RhPtGa2 (P4/mmm)

RhPtGa2 was built from RhPtAl2 (P4/mmm; itself made from PtAl by substitution) by replacing Al by Ga.

How was it computed?
We optimised the atoms and lattice with plane-wave PBEsol in VASP, keeping the symmetry. For comparison we relaxed it with the machine-learned potential SevenNet-l3i5.

Computing times, on virtual CPUs of a shared server
Method | k-points | One run
PBEsol (VASP) | 12×12×6 | 48 s on 1 CPU
MS2 (VASP) | 12×12×6 | 2.7 min on 2 CPUs
SevenNet-l3i5 | n/a | under 1 s on 1 CPU
One run is the wall time to compute the 4-atom cell from scratch, at fixed geometry with those k-points, plus any analysis of its bands, orbitals and charges, which differs between methods.

A machine-learned potential finds that this structure, once disturbed, distorts and gains at least 5 meV per atom. The plasma energy is the unscreened one, from the bands' slopes on the Fermi surface, which was sampled on a fine grid of its own, and not on the k-mesh. It is not the plasmon's energy, which is shifted by transitions between bands. Among metals that have been measured, Drude fits to optical data mostly come within 10% of such values for simple and noble metals. They are up to about 40% lower for transition metals and their compounds, and lower still for strongly correlated ones. The mean over directions is a root mean square, and can be far from the value in any one direction: here the values in the basal plane and along c differ by a factor of up to 1.6. Spin-orbit coupling can matter with Pt: in tests on metals with 5d elements, it lowered the plasma energy by 5% typically and 17% at most. The product ρλ of resistivity and mean free path follows from the Fermi surface alone, which was sampled on a fine grid of its own, and not on the k-mesh. It assumes one mean free path λ for all electrons, and gives neither ρ nor λ by itself. The smaller it is, the less resistivity a thin film's or wire's surfaces add. As a guide to real films it is rough: among metals that have been measured, fits to resistivity against thickness match it for some, and are larger for most, at times tenfold. The mean over directions is a harmonic one, and can be far from the value in any one direction: here the values in the basal plane and along c differ by a factor of up to 2.7. Spin-orbit coupling can matter with Pt: in tests on W and Pt, it raised ρλ by 10 to 25%.

What does the calculation predict?
Property | Method and value
Formation energy (eV/atom) | PBEsol gives −0.593, SevenNet-l3i5 gives −0.591
Volume per atom (Å³) | PBEsol gives 14.10, SevenNet-l3i5 gives 14.83
Drude plasma energy (mean over directions), in eV | PBEsol gives 5.87
Resistivity times mean free path, ρλ (mean over directions), in 10⁻¹⁶ Ω m² | PBEsol gives 9.85

It has no band gap in PBEsol.

What is known of its stability?
At 0 K, PBEsol finds no imaginary vibration at the zone centre, though SevenNet-l3i5 finds almost no stiffness against one strain.

Where are the atoms?
The crystal is tetragonal (P4/mmm). Its primitive cell in extended XYZ format, in Å:
4
Lattice="3.1309 0 0 0 3.1309 0 0 0 5.752" pbc="T T T"
Ga 0 0 4.355
Ga 0 0 1.397
Rh 1.565 1.565 0
Pt 1.565 1.565 2.876